Relaxed structures: LaZn3C2

In LaZn3C2, every La atom was replaced by Sc, Y or Nd. Each began in the structure of LaZn3C2, and the atoms and the lattice relaxed within its symmetry.

ScZn3C2 (P6/mmm), held on the lattice of LaZn3C2, relaxed in PBE (VASP):
{"group": "P6/mmm", "cell": {"a": 5.424, "c": 3.305}, "sites": [["C", "2c", "1/3", "2/3", 0], ["Sc", "1a", 0, 0, 0], ["Zn", "3g", 0, 0.5, 0.5]]}
